Relaxed structures: CrSi2

A uniaxial stress strained CrSi2 along [0001]. Positive strain is tensile. The atoms and the rest of the lattice relaxed, so that the only stress is the imposed one.

CrSi2 (P6422), relaxed in rSCAN (GPAW):
{"group": "P6_422", "cell": {"a": 4.377, "c": 6.323}, "sites": [["Cr", "3c", 0, 0.5, "1/3"], ["Si", "6i", 0.166, 0.3321, 0]]}

CrSi2 (P6422), -2.4% uniaxial strain along [0001], relaxed in r2SCAN (VASP):
{"group": "P6_422", "cell": {"a": 4.39, "c": 6.165}, "sites": [["Cr", "3c", 0, 0.5, "1/3"], ["Si", "6i", 0.1663, 0.3326, 0]]}

CrSi2 (P6422), -2.4% uniaxial strain along [0001], relaxed in PBEsol (VASP):
{"group": "P6_422", "cell": {"a": 4.391, "c": 6.164}, "sites": [["Cr", "3c", 0, 0.5, "1/3"], ["Si", "6i", 0.1667, 0.3334, 0]]}

CrSi2 (P6422), -2.4% uniaxial strain along [0001], relaxed in LDA (GPAW):
{"group": "P6_422", "cell": {"a": 4.369, "c": 6.13}, "sites": [["Cr", "3c", 0, 0.5, "1/3"], ["Si", "6i", 0.1669, 0.3337, 0]]}

CrSi2 (P6422), -2.4% uniaxial strain along [0001], relaxed in rSCAN (GPAW):
{"group": "P6_422", "cell": {"a": 4.402, "c": 6.172}, "sites": [["Cr", "3c", 0, 0.5, "1/3"], ["Si", "6i", 0.1663, 0.3325, 0]]}

CrSi2 (P6422), -1.2% uniaxial strain along [0001], relaxed in r2SCAN (VASP):
{"group": "P6_422", "cell": {"a": 4.378, "c": 6.241}, "sites": [["Cr", "3c", 0, 0.5, "1/3"], ["Si", "6i", 0.1662, 0.3324, 0]]}

CrSi2 (P6422), -1.2% uniaxial strain along [0001], relaxed in LDA (GPAW):
{"group": "P6_422", "cell": {"a": 4.356, "c": 6.206}, "sites": [["Cr", "3c", 0, 0.5, "1/3"], ["Si", "6i", 0.1667, 0.3335, 0]]}

CrSi2 (P6422), -1.2% uniaxial strain along [0001], relaxed in rSCAN (GPAW):
{"group": "P6_422", "cell": {"a": 4.389, "c": 6.248}, "sites": [["Cr", "3c", 0, 0.5, "1/3"], ["Si", "6i", 0.1661, 0.3323, 0]]}

CrSi2 (P6422), +1.2% uniaxial strain along [0001], relaxed in r2SCAN (VASP):
{"group": "P6_422", "cell": {"a": 4.355, "c": 6.392}, "sites": [["Cr", "3c", 0, 0.5, "1/3"], ["Si", "6i", 0.166, 0.3321, 0]]}

CrSi2 (P6422), +1.2% uniaxial strain along [0001], relaxed in LDA (GPAW):
{"group": "P6_422", "cell": {"a": 4.332, "c": 6.356}, "sites": [["Cr", "3c", 0, 0.5, "1/3"], ["Si", "6i", 0.1665, 0.333, 0]]}

CrSi2 (P6422), +1.2% uniaxial strain along [0001], relaxed in rSCAN (GPAW):
{"group": "P6_422", "cell": {"a": 4.365, "c": 6.4}, "sites": [["Cr", "3c", 0, 0.5, "1/3"], ["Si", "6i", 0.1659, 0.3319, 0]]}

CrSi2 (P6422), +2.4% uniaxial strain along [0001], relaxed in r2SCAN (VASP):
{"group": "P6_422", "cell": {"a": 4.345, "c": 6.468}, "sites": [["Cr", "3c", 0, 0.5, "1/3"], ["Si", "6i", 0.166, 0.3319, 0]]}

CrSi2 (P6422), +2.4% uniaxial strain along [0001], relaxed in LDA (GPAW):
{"group": "P6_422", "cell": {"a": 4.321, "c": 6.432}, "sites": [["Cr", "3c", 0, 0.5, "1/3"], ["Si", "6i", 0.1664, 0.3328, 0]]}

CrSi2 (P6422), +2.4% uniaxial strain along [0001], relaxed in rSCAN (GPAW):
{"group": "P6_422", "cell": {"a": 4.354, "c": 6.475}, "sites": [["Cr", "3c", 0, 0.5, "1/3"], ["Si", "6i", 0.1659, 0.3317, 0]]}

CrSi2 (P6422), +2.4% uniaxial strain along [0001], other dimensions held, relaxed in r2SCAN (VASP):
{"group": "P6_422", "cell": {"a": 4.366, "c": 6.468}, "sites": [["Cr", "3c", 0, 0.5, "1/3"], ["Si", "6i", 0.166, 0.3319, 0]]}

CrSi2 (P6422), +2.4% uniaxial strain along [0001], other dimensions held, relaxed in LDA (GPAW):
{"group": "P6_422", "cell": {"a": 4.344, "c": 6.432}, "sites": [["Cr", "3c", 0, 0.5, "1/3"], ["Si", "6i", 0.1664, 0.3328, 0]]}

CrSi2 (P6422), +2.4% uniaxial strain along [0001], other dimensions held, relaxed in rSCAN (GPAW):
{"group": "P6_422", "cell": {"a": 4.377, "c": 6.475}, "sites": [["Cr", "3c", 0, 0.5, "1/3"], ["Si", "6i", 0.1659, 0.3317, 0]]}
